Relaxed structures: Sc4In3N7

One point defect at a time was put into Sc4In3N7: In-on-Sc antisite (site 1 of 2); In vacancy (site 2 of 2); Sc-on-In antisite (site 2 of 2). The perfect cell has 28 atoms. Its lattice was held, and the atoms relaxed.

A neutral In-on-Sc antisite (site 1 of 2) in Sc4In3N7 (C2/m), 28-atom cell, relaxed in r2SCAN:
28
Lattice="-2.2843 5.115 -0.0023 2.2843 4.0524 -7.1444 -4.5686 -1.0626 -7.1421" pbc="T T T"
Sc -2.284 2.495 -12.756
N -4.572 5.585 -11.765
In -2.285 5.583 -11.758
In -4.561 3.534 -10.731
N -2.283 3.515 -10.72
In -2.284 1.479 -9.66
N -2.282 6.584 -9.667
Sc -2.287 4.553 -8.669
N -4.519 4.526 -8.62
N -0.05 4.519 -8.623
Sc -4.566 2.516 -7.639
N -2.287 2.534 -7.579
Sc -0.002 2.517 -7.648
N 0.003 7.593 -7.565
N -2.289 5.563 -6.698
N -4.563 0.475 -6.636
Sc -4.567 5.587 -6.64
Sc -0.001 5.586 -6.643
N -4.571 3.589 -5.696
N 0.003 3.586 -5.7
Sc -2.284 3.554 -5.633
N -2.281 1.535 -4.629
In 0.001 1.528 -4.632
In -2.293 -0.529 -3.583
N -2.286 4.58 -3.576
In -2.285 2.521 -2.528
N -0.002 2.542 -2.541
In -2.282 5.586 -1.506

A neutral In-on-Sc antisite (site 1 of 2) in Sc4In3N7 (C2/m), 28-atom cell, relaxed in PBE:
28
Lattice="-2.2988 5.1481 0 2.2988 4.0754 -7.1916 -4.5976 -1.0727 -7.1916" pbc="T T T"
Sc -2.299 2.508 -12.848
N -4.601 5.62 -11.85
In -2.299 5.619 -11.837
N -2.298 3.531 -10.794
In -4.588 3.555 -10.806
In -2.299 1.483 -9.721
N -2.296 6.62 -9.722
N -4.538 4.546 -8.665
N -0.06 4.538 -8.669
Sc -2.302 4.578 -8.721
Sc -4.595 2.529 -7.683
Sc -0.003 2.53 -7.695
N -2.302 2.55 -7.617
N 0.004 7.633 -7.598
N -4.591 0.475 -6.682
Sc -4.596 5.62 -6.685
N -2.304 5.591 -6.75
Sc -0.001 5.619 -6.689
N 0.004 3.612 -5.753
N -4.601 3.615 -5.748
Sc -2.299 3.575 -5.679
N -2.295 1.548 -4.669
In 0.001 1.54 -4.667
In -2.309 -0.534 -3.609
N -2.301 4.606 -3.601
N -0.003 2.559 -2.553
In -2.299 2.532 -2.541
In -2.296 5.614 -1.512

A neutral In vacancy (site 2 of 2) in Sc4In3N7 (C2/m), 28-atom cell, spin-polarized, relaxed in r2SCAN:
27
Lattice="-2.2843 5.115 -0.0023 2.2843 4.0524 -7.1444 -4.5686 -1.0626 -7.1421" pbc="T T T"
Sc -2.294 2.473 -12.73
N -4.577 5.541 -11.92
In -2.337 5.632 -11.756
N -2.302 3.659 -10.783
In -0.058 3.501 -10.687
In -4.528 3.57 -10.659
N -2.168 6.588 -9.648
Sc -2.349 4.513 -8.688
N -0.009 4.491 -8.615
N -4.558 4.417 -8.543
Sc -4.507 2.472 -7.668
Sc -0.063 2.49 -7.68
N -0.002 7.636 -7.583
N -2.28 2.573 -7.49
N -4.552 0.436 -6.729
Sc -4.562 5.599 -6.714
N -2.302 5.568 -6.709
Sc -0.004 5.568 -6.677
N 0.005 3.585 -5.671
N -4.577 3.584 -5.642
Sc -2.278 3.565 -5.609
N -2.276 1.52 -4.618
In 0.051 1.561 -4.584
N -2.267 4.616 -3.564
In -2.281 2.524 -2.508
N -0.109 2.517 -2.516
Sc -2.209 5.625 -1.537

A neutral In vacancy (site 2 of 2) in Sc4In3N7 (C2/m), 28-atom cell, spin-polarized, relaxed in PBE (doubtful):
27
Lattice="-2.2988 5.1481 0 2.2988 4.0754 -7.1916 -4.5976 -1.0727 -7.1916" pbc="T T T"
Sc -2.31 2.485 -12.819
N -4.611 5.578 -12.019
In -2.355 5.663 -11.825
N -2.318 3.679 -10.858
In -0.064 3.515 -10.756
In -4.554 3.583 -10.727
N -2.185 6.624 -9.696
Sc -2.364 4.535 -8.748
N -0.011 4.5 -8.655
N -4.585 4.44 -8.589
Sc -4.537 2.48 -7.718
Sc -0.061 2.5 -7.736
N 0.002 7.686 -7.614
N -2.295 2.586 -7.535
N -4.579 0.435 -6.792
Sc -4.589 5.633 -6.753
N -2.317 5.596 -6.768
Sc -0.005 5.604 -6.723
N -4.604 3.616 -5.692
N 0.005 3.617 -5.722
Sc -2.292 3.586 -5.648
N -2.287 1.531 -4.671
In 0.051 1.573 -4.608
N -2.279 4.649 -3.59
In -2.296 2.538 -2.519
N -0.107 2.526 -2.513
Sc -2.222 5.659 -1.543

A neutral Sc-on-In antisite (site 2 of 2) in Sc4In3N7 (C2/m), 28-atom cell, relaxed in r2SCAN:
28
Lattice="-2.2843 5.115 -0.0023 2.2843 4.0524 -7.1444 -4.5686 -1.0626 -7.1421" pbc="T T T"
Sc -4.567 7.601 -12.774
N -4.567 5.606 -11.756
In -2.29 5.557 -11.765
In -4.566 3.532 -10.701
N -2.285 3.482 -10.702
In -2.287 8.627 -10.716
Sc -2.286 1.484 -9.689
N -2.331 6.564 -9.643
Sc -2.287 4.558 -8.666
N 0.003 4.523 -8.606
N -4.571 4.578 -8.621
Sc -0.006 2.521 -7.653
Sc -4.562 2.52 -7.649
N -2.288 2.516 -7.646
N 0.004 7.655 -7.589
N -4.573 0.449 -6.692
Sc -4.567 5.582 -6.655
N -2.28 5.557 -6.695
Sc -0.001 5.583 -6.638
N -4.559 3.583 -5.689
N -0.009 3.583 -5.682
Sc -2.286 3.552 -5.623
N -2.286 1.531 -4.619
In -2.279 6.637 -4.625
N -2.284 4.578 -3.57
In -2.283 2.53 -2.508
N 0.046 2.52 -2.494
Sc 0.003 0.509 -1.518

A neutral Sc-on-In antisite (site 2 of 2) in Sc4In3N7 (C2/m), 28-atom cell, relaxed in PBE:
28
Lattice="-2.2988 5.1481 0 2.2988 4.0754 -7.1916 -4.5976 -1.0727 -7.1916" pbc="T T T"
Sc -4.596 7.642 -12.863
N -4.596 5.644 -11.838
In -2.305 5.586 -11.847
N -2.3 3.493 -10.771
In -4.596 3.553 -10.772
In -2.301 8.677 -10.786
Sc -2.301 1.493 -9.752
N -2.356 6.597 -9.694
N 0.003 4.544 -8.651
N -4.601 4.607 -8.668
Sc -2.303 4.585 -8.719
Sc -4.59 2.533 -7.698
N -2.303 2.53 -7.695
Sc -0.008 2.535 -7.704
N 0.005 7.704 -7.627
N -4.603 0.444 -6.747
Sc -4.596 5.613 -6.705
N -2.294 5.583 -6.748
Sc -0.001 5.615 -6.684
N -4.587 3.609 -5.741
Sc -2.301 3.573 -5.669
N -0.011 3.609 -5.733
N -2.301 1.543 -4.657
In 0.006 1.533 -4.657
N -2.298 4.605 -3.592
In -2.297 2.543 -2.518
N 0.057 2.532 -2.497
Sc 0.005 0.514 -1.522
